Crystal record: Li2Co3VO8 (R-3m)

The starting structure is Materials Project mp-754294.

Method
VASP relaxed the atoms and the lattice in PBE+U, with PBE PAW potentials (Li_sv, O, V_pv, Co), a 520 eV cutoff, Gaussian smearing of 0.05 eV, U = 3.25 eV on V d, U = 3.32 eV on Co d and 5×5×5 k-points along the computed cell's own vectors. r2SCAN was run once at that geometry, with no U, from the same starting spins. The spins are collinear and spin–orbit coupling is left out, so no moment has an orbital part. An atom's moment is the part within a sphere round it, so the atoms' moments needn't add up to the cell's.

Computing times, on virtual CPUs of a shared server
Method | k-points | Work | Runs | Total CPU time
PBE+U (VASP) | 5×5×5 | 1 cell of 14 atoms, relaxed | 15 | 8.4 h
r2SCAN (VASP) | 5×5×5 | 1 cell of 14 atoms, fixed geometry | 1 | 11 min
A total includes any relaxation, mostly from another method's geometry, and further runs for band edges, spin states, other properties or references, whose cells and meshes can differ.

The PBE+U formation energy is against the pure elements, each relaxed by the same method but with no U on V or Co. It includes the fitted corrections of Wang et al. (2021) that the Materials Project uses: −0.687 eV for each O, −1.700 eV for each V and −1.638 eV for each Co. In a test on known compounds, such values lay typically 0.05 eV per atom from measured enthalpies, and over 0.18 in one case of ten. It doesn't show whether the crystal is stable against other compounds.

Results
Net spin moment of the 14-atom cell: PBE+U gives 0.00 μB, r2SCAN gives 0.00 μB
Formation energy: PBE+U gives −1.827 eV/atom
Volume: PBE+U gives 9.47 Å³ per atom

In PBE+U the state given has no atom with a moment of 0.1 μB or more, and a gap at the computed k-points. Its spins started with sizes of 3 μB on V and 0.6 μB on Co. The crystal was first relaxed from a start with parallel spins, and two other patterns of signs were then tried at that geometry. Both ended with much the same moments as the first. An order that wasn't tried may lie lower. The same was done from high starting moments on Co, which ended 99 meV per atom higher, with up to 3.1 μB on Co. The relaxation kept the symmetry of the atoms and their starting spins. Any distortions of under 0.02 Å were then averaged out.

Structure
The crystal is trigonal (R-3m). Its 14-atom cell in JSON:
{"lattice_angstrom": [[2.8794, 1.6624, 4.6165], [-2.8794, 1.6624, 4.6165], [0.0, -3.3248, 4.6165]], "species": ["Li", "Li", "O", "O", "O", "O", "O", "O", "O", "O", "V", "Co", "Co", "Co"], "fractional": [[0.1262, 0.1262, 0.1262], [0.8738, 0.8738, 0.8738], [0.2647, 0.713, 0.2647], [0.713, 0.2647, 0.2647], [0.7354, 0.7354, 0.7354], [0.2647, 0.2647, 0.713], [0.7353, 0.7353, 0.287], [0.2646, 0.2646, 0.2646], [0.287, 0.7353, 0.7353], [0.7353, 0.287, 0.7353], [0.5, 0.5, 0.5], [0.0, 0.5, 0.5], [0.5, 0.0, 0.5], [0.5, 0.5, 0.0]]}

Spin moments in μB, in the same order of atoms:
PBE+U: 0.00 0.00 0.00 0.00 0.00 0.00 0.00 0.00 0.00 0.00 0.00 0.00 0.00 0.00
r2SCAN: 0.00 0.00 0.00 0.00 0.00 0.00 0.00 0.00 0.00 0.00 0.00 0.00 0.00 0.00